TaRuCN (P-6)

This crystal was derived from TaNbCN (P-6; itself made from TaN by substitution) by replacing Nb by Ru.

r2SCAN: meta-GGA DFT (VASP), gave the structure
PBEsol: plane-wave DFT (VASP), relaxed for itself
PET-OMat-S: machine-learned potential, relaxed for itself

Computing times, on virtual CPUs of a shared Intel Xeon server
Method | k-points | One run
r2SCAN (VASP) | 7×7×5 | not given
r2SCAN (GPAW) | 7×7×5 | 13 min on 8 CPUs
PBEsol (VASP) | 7×7×5 | not given
SCAN (VASP) | 7×7×5 | not given
PET-OMat-S | n/a | under 1 s on 1 CPU
One run is the wall time to compute the 12-atom cell from scratch, at fixed geometry with those k-points, plus any analysis of its bands, orbitals and charges, which differs between methods.

A machine-learned potential finds that this structure, once disturbed, distorts and gains at least 18 meV per atom. The formation energy's elemental references include diamond-cubic C. The density of states is a broadened average over interpolated bands, and can be 20% or more from the value at the Fermi level itself.

data_TaRuCN
_symmetry_space_group_name_H-M 'P-6'
_symmetry_Int_Tables_number 174
_cell_length_a 5.165
_cell_length_b 5.165
_cell_length_c 5.821
_cell_angle_alpha 90
_cell_angle_beta 90
_cell_angle_gamma 120
loop_
_atom_site_label
_atom_site_fract_x
_atom_site_fract_y
_atom_site_fract_z
C1 0.0067 0.3997 0
N1 0.3781 0.0017 0.5
Ru1 0.3333 0.6667 0.2459
Ru2 0 0 0.5
Ta1 0 0 0
Ta2 0.6667 0.3333 0.2471

At 0 K, PET-OMat-S finds it unstable against strain.

Property | Method and value
Formation energy (eV/atom) | r2SCAN gives 0.007, PBEsol gives 0.029, PET-OMat-S gives 0.103
Volume per atom (Å³) | r2SCAN gives 11.21, PBEsol gives 10.97, PET-OMat-S gives 11.28
Density of states within 0.4 eV of E_F (states/eV per atom) | r2SCAN gives 0.54, PBEsol gives 0.61

It has no band gap in r2SCAN, and the states at the Fermi level are mainly Ru d and Ta d.